Relaxed structures: MoNiP

In MoNiP, one Mo atom in 8 was replaced by V or Cr. All runs used one cell of 24 atoms, in which the atoms and the lattice relaxed.

MoNiP (Pnma), relaxed in PBEsol:
{"group": "Pnma", "cell": {"a": 5.727, "b": 3.622, "c": 6.94}, "sites": [["Mo", "4c", 0.0271, 0.25, 0.1727], ["Ni", "4c", 0.1396, 0.25, 0.5646], ["P", "4c", 0.2417, 0.75, 0.38]]}

MoNiP (Pnma), relaxed in HSEsol:
{"group": "Pnma", "cell": {"a": 5.714, "b": 3.522, "c": 7.004}, "sites": [["Mo", "4c", 0.0249, 0.25, 0.1727], ["Ni", "4c", 0.1397, 0.25, 0.5637], ["P", "4c", 0.2406, 0.75, 0.3813]]}

MoNiP (Pnma), relaxed in HSE06:
{"group": "Pnma", "cell": {"a": 5.743, "b": 3.543, "c": 7.07}, "sites": [["Mo", "4c", 0.0246, 0.25, 0.1722], ["Ni", "4c", 0.1389, 0.25, 0.5639], ["P", "4c", 0.2418, 0.75, 0.3815]]}

V substituting for Mo in MoNiP (Pnma), 1 in 8, spin-polarized, relaxed in PBEsol:
24
Lattice="-5.7506 3.5928 0.0023 5.7506 3.5928 -0.0023 0.0027 -3.5928 -6.9211" pbc="T T T"
Ni -2.058 0.898 -6.48
Ni 3.674 0.898 -6.478
P -4.248 0.898 -6.09
P 1.495 0.898 -6.087
Mo -0.155 -0.903 -5.73
Mo -0.155 2.699 -5.73
Mo -3.027 2.663 -4.644
Mo 2.723 2.727 -4.646
P -1.362 0.898 -4.284
P 4.359 0.898 -4.293
Ni 0.829 0.898 -3.903
Ni 0.794 4.491 -3.897
Ni -0.813 -0.881 -3.01
Ni -0.813 2.677 -3.01
P -4.365 2.676 -2.618
P 1.386 2.713 -2.62
V -2.722 0.898 -2.272
Mo 3.035 0.898 -2.271
Mo 0.167 0.898 -1.187
Mo 0.15 4.491 -1.195
P -1.503 2.679 -0.844
P 4.247 2.71 -0.847
Ni -3.679 2.676 -0.458
Ni 2.072 2.713 -0.46

V substituting for Mo in MoNiP (Pnma), 1 in 8, spin-polarized, relaxed in HSEsol (doubtful):
24
Lattice="-5.7364 3.5832 -0.0094 5.7364 3.5832 0.0094 -0.0114 -3.5832 -6.8417" pbc="T T T"
Ni -2.046 0.896 -6.415
Ni 3.663 0.896 -6.363
P -4.228 0.896 -6.03
P 1.51 0.896 -6.019
Mo -0.142 -0.889 -5.675
Mo -0.142 2.681 -5.675
Mo -3.015 2.621 -4.584
Mo 2.721 2.754 -4.575
P -1.322 0.896 -4.266
P 4.334 0.896 -4.216
Ni 0.852 0.896 -3.877
Ni 0.764 4.479 -3.877
Ni -0.826 -0.86 -2.968
Ni -0.826 2.652 -2.968
P -4.382 2.679 -2.6
P 1.355 2.696 -2.59
V -2.755 0.896 -2.24
Mo 3.011 0.896 -2.242
Mo 0.127 4.479 -1.19
Mo 0.145 0.896 -1.146
P -1.522 2.675 -0.833
P 4.214 2.7 -0.823
Ni -3.681 2.662 -0.469
Ni 2.055 2.713 -0.46

V substituting for Mo in MoNiP (Pnma), 1 in 8, spin-polarized, relaxed in HSE06 (doubtful):
24
Lattice="-5.7745 3.6123 -0.012 5.7745 3.6123 0.012 -0.0145 -3.6123 -6.8893" pbc="T T T"
Ni -2.064 0.903 -6.458
Ni 3.681 0.903 -6.403
P -4.258 0.903 -6.064
P 1.513 0.903 -6.06
Mo -0.143 -0.899 -5.72
Mo -0.143 2.705 -5.72
Mo -3.035 2.646 -4.616
Mo 2.739 2.772 -4.604
P -1.335 0.903 -4.303
P 4.358 0.903 -4.242
Ni 0.851 0.903 -3.908
Ni 0.767 4.515 -3.903
Ni -0.831 -0.867 -2.986
Ni -0.831 2.674 -2.986
P -4.412 2.706 -2.621
P 1.362 2.713 -2.609
V -2.776 0.903 -2.258
Mo 3.028 0.903 -2.26
Mo 0.124 4.515 -1.192
Mo 0.146 0.903 -1.145
P -1.528 2.699 -0.841
P 4.246 2.719 -0.829
Ni -3.703 2.685 -0.478
Ni 2.072 2.733 -0.466

Cr substituting for Mo in MoNiP (Pnma), 1 in 8, spin-polarized, relaxed in PBEsol:
24
Lattice="-5.745 3.6146 0.0001 5.745 3.6146 -0.0001 0.0001 -3.6146 -6.8843" pbc="T T T"
Ni -2.051 0.904 -6.446
Ni 3.677 0.904 -6.439
P -4.244 0.904 -6.058
P 1.499 0.904 -6.054
Mo -0.157 -0.906 -5.7
Mo -0.157 2.713 -5.7
Mo -3.028 2.668 -4.62
Mo 2.717 2.754 -4.621
P -1.356 0.904 -4.264
P 4.342 0.904 -4.27
Ni 0.832 0.904 -3.885
Ni 0.777 4.518 -3.873
Ni -0.811 -0.876 -2.989
Ni -0.811 2.683 -2.989
P -4.355 2.689 -2.603
P 1.39 2.733 -2.603
Cr -2.739 0.904 -2.271
Mo 3.027 0.904 -2.26
Mo 0.178 0.904 -1.171
Mo 0.143 4.518 -1.185
P -1.505 2.694 -0.842
P 4.24 2.728 -0.842
Ni -3.676 2.687 -0.464
Ni 2.069 2.735 -0.464

Cr substituting for Mo in MoNiP (Pnma), 1 in 8, spin-polarized, relaxed in HSEsol (doubtful):
24
Lattice="-5.7721 3.5621 -0.0241 5.7721 3.5621 0.0241 -0.0289 -3.5621 -6.8573" pbc="T T T"
Ni -2.089 0.891 -6.434
Ni 3.674 0.891 -6.395
P -4.269 0.891 -6.038
P 1.505 0.891 -6.026
Mo -0.167 -0.876 -5.693
Mo -0.167 2.657 -5.693
Mo -3.054 2.623 -4.61
Mo 2.718 2.72 -4.586
P -1.341 0.891 -4.29
P 4.339 0.891 -4.218
Ni 0.84 0.891 -3.868
Ni 0.723 4.453 -3.895
Ni -0.835 -0.846 -2.976
Ni -0.835 2.627 -2.976
P -4.418 2.665 -2.618
P 1.354 2.679 -2.594
Cr -2.752 0.891 -2.251
Mo 3.029 0.891 -2.239
Mo 0.125 4.453 -1.189
Mo 0.189 0.891 -1.115
P -1.529 2.67 -0.841
P 4.243 2.674 -0.817
Ni -3.701 2.643 -0.474
Ni 2.071 2.7 -0.45

Cr substituting for Mo in MoNiP (Pnma), 1 in 8, spin-polarized, relaxed in HSE06 (doubtful):
24
Lattice="-5.8108 3.5899 -0.0268 5.8108 3.5899 0.0268 -0.0322 -3.5899 -6.907" pbc="T T T"
Ni -2.107 0.897 -6.481
Ni 3.693 0.897 -6.437
P -4.301 0.897 -6.075
P 1.508 0.897 -6.067
Mo -0.167 -0.886 -5.74
Mo -0.167 2.681 -5.74
Mo -3.076 2.644 -4.64
Mo 2.735 2.741 -4.613
P -1.354 0.897 -4.328
P 4.362 0.897 -4.246
Ni 0.842 0.897 -3.9
Ni 0.723 4.487 -3.924
Ni -0.841 -0.852 -2.996
Ni -0.841 2.647 -2.996
P -4.45 2.69 -2.64
P 1.361 2.694 -2.613
Cr -2.774 0.897 -2.272
Mo 3.048 0.897 -2.258
Mo 0.12 4.487 -1.192
Mo 0.191 0.897 -1.113
P -1.534 2.691 -0.851
P 4.277 2.693 -0.825
Ni -3.721 2.665 -0.481
Ni 2.089 2.72 -0.454
